Tetragonal YCu4Ga2 from first principles

This crystal was derived from YCu4Al2 (I4/mmm) by replacing Al by Ga.

The geometry is from r2SCAN (our DFT code, 500 eV cutoff) under symmetry constraints. Single-point runs followed with the hybrid HSE06 (our DFT code). Values from PBEsol (our DFT code) follow a separate relaxation.

Computing times, on virtual CPUs of a shared AMD EPYC server
Method | k-points | One run
r2SCAN (our DFT code) | 9×9×9 | 60 s on 1 CPU
PBEsol (our DFT code) | 9×9×9 | 38 s on 1 CPU
TM (VASP) | 9×9×9 | not given
r2SCAN+SOC (our DFT code) | 9×9×9 | 58 s on 2 CPUs
HSE06 (our DFT code) | 7×7×7 | 32 s on 6 CPUs
HSE03 (our DFT code) | 7×7×7 | 37 s on 6 CPUs
One run is the wall time to compute the 7-atom cell from scratch, at fixed geometry with those k-points, plus any analysis of its bands, orbitals and charges, which differs between methods.

The resistivity is only the part that phonons cause in a perfect, ordered crystal, by the Boltzmann equation with harmonic phonons and no thermal expansion. In tests, half of 74 compounds measured 1.1 to 2 times r2SCAN's value, or 1.2 to 2.1 times PBEsol's, in part from their defects. A quarter measured more, carbides often several times as much, and a few about a third less than was computed. The mean over directions is the inverse of the mean conductivity, and is near a polycrystal's value. HSE06 tends to make a metal's bands too wide and its moments too large, so a GGA is often nearer to measurement. The density of states is a broadened average over interpolated bands, and can be 20% or more from the value at the Fermi level itself.

{"space_group": "I4/mmm (No. 139)", "abc_angstrom": [6.372, 6.372, 5.043], "angles": [90, 90, 90], "sites": [["Ga", "4d", 0, 0.5, 0.25], ["Cu", "8h", 0.3107, 0.3107, 0], ["Y", "2a", 0, 0, 0]]}

Property | r2SCAN | HSE06 | PBEsol
Formation energy (eV/atom) | −0.290 | n/a | −0.295
Volume per atom (Å³) | 14.63 | n/a | 14.38
Resistivity from phonons at 300 K (mean over directions), in μΩ cm | 17.4 | n/a | 16.6
Bulk modulus (GPa) | n/a | n/a | 121
Density of states at E_F (states/eV per atom) | 0.32 | 0.25 | 0.34
Shear modulus (GPa) | n/a | n/a | 50

It has no band gap in r2SCAN. It has none in HSE06 or HSE03 either.

At 0 K, r2SCAN finds no imaginary vibration in a supercell of 56 atoms.